Relaxed structures: Ta2CSeTe

In Ta2CSeTe, every C atom was replaced by Si or Ge. Each began in the structure of Ta2CSeTe, and the atoms and the lattice relaxed within its symmetry.

Ta2CSeTe (P3m1), relaxed in rev-vdW-DF2 (VASP):
{"group": "P3m1", "cell": {"a": 3.365, "c": 9.358}, "sites": [["C", "1a", 0, 0, 0.1156], ["Se", "1c", "2/3", "1/3", 0.8033], ["Ta", "1b", "1/3", "2/3", 0.992], ["Ta", "1c", "2/3", "1/3", 0.2332], ["Te", "1b", "1/3", "2/3", 0.4547]]}

Ta2CSeTe (P3m1), relaxed in LDA (Quantum ESPRESSO):
{"group": "P3m1", "cell": {"a": 3.31, "c": 9.162}, "sites": [["C", "1a", 0, 0, 0.1155], ["Se", "1c", "2/3", "1/3", 0.8005], ["Ta", "1b", "1/3", "2/3", 0.9907], ["Ta", "1c", "2/3", "1/3", 0.234], ["Te", "1b", "1/3", "2/3", 0.4581]]}

Ta2CSeTe (P3m1), relaxed in BEEF-vdW (VASP):
{"group": "P3m1", "cell": {"a": 3.385, "c": 9.642}, "sites": [["C", "1a", 0, 0, 0.1157], ["Se", "1c", "2/3", "1/3", 0.8123], ["Ta", "1b", "1/3", "2/3", 0.9957], ["Ta", "1c", "2/3", "1/3", 0.2299], ["Te", "1b", "1/3", "2/3", 0.4452]]}

Ta2CSeTe (P3m1), relaxed in r2SCAN+rVV10 (VASP):
{"group": "P3m1", "cell": {"a": 3.372, "c": 9.4}, "sites": [["C", "1a", 0, 0, 0.1157], ["Se", "1c", "2/3", "1/3", 0.8074], ["Ta", "1b", "1/3", "2/3", 0.9928], ["Ta", "1c", "2/3", "1/3", 0.2322], ["Te", "1b", "1/3", "2/3", 0.4508]]}

Ta2CSeTe (P3m1), relaxed in vdW-DF-cx (SIESTA):
{"group": "P3m1", "cell": {"a": 3.361, "c": 9.366}, "sites": [["C", "1a", 0, 0, 0.1155], ["Se", "1c", "2/3", "1/3", 0.8034], ["Ta", "1b", "1/3", "2/3", 0.9927], ["Ta", "1c", "2/3", "1/3", 0.2325], ["Te", "1b", "1/3", "2/3", 0.4548]]}

Ta2SiSeTe (P3m1), relaxed in rev-vdW-DF2 (VASP):
{"group": "P3m1", "cell": {"a": 3.643, "c": 9.436}, "sites": [["Se", "1c", "2/3", "1/3", 0.795], ["Si", "1a", 0, 0, 0.1157], ["Ta", "1b", "1/3", "2/3", 0.9688], ["Ta", "1c", "2/3", "1/3", 0.2581], ["Te", "1b", "1/3", "2/3", 0.4612]]}

Ta2GeSeTe (P3m1), relaxed in rev-vdW-DF2 (VASP):
{"group": "P3m1", "cell": {"a": 3.688, "c": 9.471}, "sites": [["Ge", "1a", 0, 0, 0.1154], ["Se", "1c", "2/3", "1/3", 0.7952], ["Ta", "1b", "1/3", "2/3", 0.9648], ["Ta", "1c", "2/3", "1/3", 0.2622], ["Te", "1b", "1/3", "2/3", 0.4611]]}

Ta2GeSeTe (P3m1), relaxed in LDA (Quantum ESPRESSO):
{"group": "P3m1", "cell": {"a": 3.623, "c": 9.278}, "sites": [["Ge", "1a", 0, 0, 0.1153], ["Se", "1c", "2/3", "1/3", 0.7928], ["Ta", "1b", "1/3", "2/3", 0.9633], ["Ta", "1c", "2/3", "1/3", 0.2633], ["Te", "1b", "1/3", "2/3", 0.4641]]}

Ta2GeSeTe (P3m1), relaxed in BEEF-vdW (VASP):
{"group": "P3m1", "cell": {"a": 3.722, "c": 9.77}, "sites": [["Ge", "1a", 0, 0, 0.1155], ["Se", "1c", "2/3", "1/3", 0.8051], ["Ta", "1b", "1/3", "2/3", 0.9694], ["Ta", "1c", "2/3", "1/3", 0.258], ["Te", "1b", "1/3", "2/3", 0.4508]]}

Ta2GeSeTe (P3m1), relaxed in r2SCAN+rVV10 (VASP):
{"group": "P3m1", "cell": {"a": 3.692, "c": 9.501}, "sites": [["Ge", "1a", 0, 0, 0.1155], ["Se", "1c", "2/3", "1/3", 0.7992], ["Ta", "1b", "1/3", "2/3", 0.9663], ["Ta", "1c", "2/3", "1/3", 0.2606], ["Te", "1b", "1/3", "2/3", 0.4572]]}

Ta2GeSeTe (P3m1), relaxed in vdW-DF-cx (SIESTA):
{"group": "P3m1", "cell": {"a": 3.688, "c": 9.472}, "sites": [["Ge", "1a", 0, 0, 0.1153], ["Se", "1c", "2/3", "1/3", 0.7941], ["Ta", "1b", "1/3", "2/3", 0.9649], ["Ta", "1c", "2/3", "1/3", 0.2624], ["Te", "1b", "1/3", "2/3", 0.462]]}
